Relaxed structures: PbSi4C5

Biaxial strain was applied to PbSi4C5 in the (0001) plane. Positive strain is tensile. Indices refer to the conventional cell of the ordered crystal (R3m). The atoms and the rest of the lattice relaxed, so that the only stress is the imposed one.

PbSi4C5 (R3m), relaxed in PBE+D3 (CP2K):
{"group": "R3m", "cell": {"a": 3.202, "c": 39.745}, "sites": [["C", "3a", 0, 0, 0.1373], ["C", "3a", 0, 0, 0.409], ["C", "3a", 0, 0, 0.5964], ["C", "3a", 0, 0, 0.8669], ["C", "3a", 0, 0, 0.9919], ["Pb", "3a", 0, 0, 0.05], ["Si", "3a", 0, 0, 0.1847], ["Si", "3a", 0, 0, 0.4552], ["Si", "3a", 0, 0, 0.6441], ["Si", "3a", 0, 0, 0.9143]]}

PbSi4C5 (R3m), -1.2% biaxial strain in the (0001) plane, relaxed in PBE (Quantum ESPRESSO):
{"group": "R3m", "cell": {"a": 3.175, "c": 40.129}, "sites": [["C", "3a", 0, 0, 0.0084], ["C", "3a", 0, 0, 0.1329], ["C", "3a", 0, 0, 0.4037], ["C", "3a", 0, 0, 0.5903], ["C", "3a", 0, 0, 0.8623], ["Pb", "3a", 0, 0, 0.9508], ["Si", "3a", 0, 0, 0.0858], ["Si", "3a", 0, 0, 0.3562], ["Si", "3a", 0, 0, 0.5444], ["Si", "3a", 0, 0, 0.8151]]}

PbSi4C5 (R3m), -1.2% biaxial strain in the (0001) plane, relaxed in PBE+D3 (CP2K):
{"group": "R3m", "cell": {"a": 3.164, "c": 39.848}, "sites": [["C", "3a", 0, 0, 0.1374], ["C", "3a", 0, 0, 0.4093], ["C", "3a", 0, 0, 0.5964], ["C", "3a", 0, 0, 0.8669], ["C", "3a", 0, 0, 0.9919], ["Pb", "3a", 0, 0, 0.0498], ["Si", "3a", 0, 0, 0.1847], ["Si", "3a", 0, 0, 0.4552], ["Si", "3a", 0, 0, 0.644], ["Si", "3a", 0, 0, 0.9142]]}

PbSi4C5 (R3m), +1.2% biaxial strain in the (0001) plane, relaxed in PBE (Quantum ESPRESSO):
{"group": "R3m", "cell": {"a": 3.252, "c": 39.897}, "sites": [["C", "3a", 0, 0, 0.1374], ["C", "3a", 0, 0, 0.4092], ["C", "3a", 0, 0, 0.5963], ["C", "3a", 0, 0, 0.8669], ["C", "3a", 0, 0, 0.9916], ["Pb", "3a", 0, 0, 0.0497], ["Si", "3a", 0, 0, 0.1849], ["Si", "3a", 0, 0, 0.4555], ["Si", "3a", 0, 0, 0.6441], ["Si", "3a", 0, 0, 0.9144]]}

PbSi4C5 (R3m), +1.2% biaxial strain in the (0001) plane, relaxed in PBE+D3 (CP2K):
{"group": "R3m", "cell": {"a": 3.24, "c": 39.648}, "sites": [["C", "3a", 0, 0, 0.1372], ["C", "3a", 0, 0, 0.4088], ["C", "3a", 0, 0, 0.5963], ["C", "3a", 0, 0, 0.8668], ["C", "3a", 0, 0, 0.9919], ["Pb", "3a", 0, 0, 0.0503], ["Si", "3a", 0, 0, 0.1848], ["Si", "3a", 0, 0, 0.4552], ["Si", "3a", 0, 0, 0.6442], ["Si", "3a", 0, 0, 0.9144]]}

PbSi4C5 (R3m), +2.4% biaxial strain in the (0001) plane, relaxed in PBE (Quantum ESPRESSO):
{"group": "R3m", "cell": {"a": 3.29, "c": 39.794}, "sites": [["C", "3a", 0, 0, 0.0084], ["C", "3a", 0, 0, 0.1332], ["C", "3a", 0, 0, 0.4038], ["C", "3a", 0, 0, 0.591], ["C", "3a", 0, 0, 0.8627], ["Pb", "3a", 0, 0, 0.95], ["Si", "3a", 0, 0, 0.0855], ["Si", "3a", 0, 0, 0.3558], ["Si", "3a", 0, 0, 0.5445], ["Si", "3a", 0, 0, 0.8151]]}

PbSi4C5 (R3m), +2.4% biaxial strain in the (0001) plane, relaxed in PBE+D3 (CP2K):
{"group": "R3m", "cell": {"a": 3.279, "c": 39.558}, "sites": [["C", "3a", 0, 0, 0.0081], ["C", "3a", 0, 0, 0.1333], ["C", "3a", 0, 0, 0.4037], ["C", "3a", 0, 0, 0.5914], ["C", "3a", 0, 0, 0.8629], ["Pb", "3a", 0, 0, 0.9495], ["Si", "3a", 0, 0, 0.0855], ["Si", "3a", 0, 0, 0.3557], ["Si", "3a", 0, 0, 0.5448], ["Si", "3a", 0, 0, 0.8152]]}

PbSi4C5 (R3m), +2.4% biaxial strain in the (0001) plane, other dimensions held, relaxed in PBE (Quantum ESPRESSO):
{"group": "R3m", "cell": {"a": 3.29, "c": 40.006}, "sites": [["C", "3a", 0, 0, 0.0084], ["C", "3a", 0, 0, 0.1331], ["C", "3a", 0, 0, 0.4037], ["C", "3a", 0, 0, 0.5909], ["C", "3a", 0, 0, 0.8626], ["Pb", "3a", 0, 0, 0.95], ["Si", "3a", 0, 0, 0.0856], ["Si", "3a", 0, 0, 0.3559], ["Si", "3a", 0, 0, 0.5446], ["Si", "3a", 0, 0, 0.8151]]}

PbSi4C5 (R3m), +2.4% biaxial strain in the (0001) plane, other dimensions held, relaxed in PBE+D3 (CP2K):
{"group": "R3m", "cell": {"a": 3.279, "c": 39.746}, "sites": [["C", "3a", 0, 0, 0.0081], ["C", "3a", 0, 0, 0.1333], ["C", "3a", 0, 0, 0.4037], ["C", "3a", 0, 0, 0.5913], ["C", "3a", 0, 0, 0.8628], ["Pb", "3a", 0, 0, 0.9495], ["Si", "3a", 0, 0, 0.0856], ["Si", "3a", 0, 0, 0.3557], ["Si", "3a", 0, 0, 0.5448], ["Si", "3a", 0, 0, 0.8152]]}
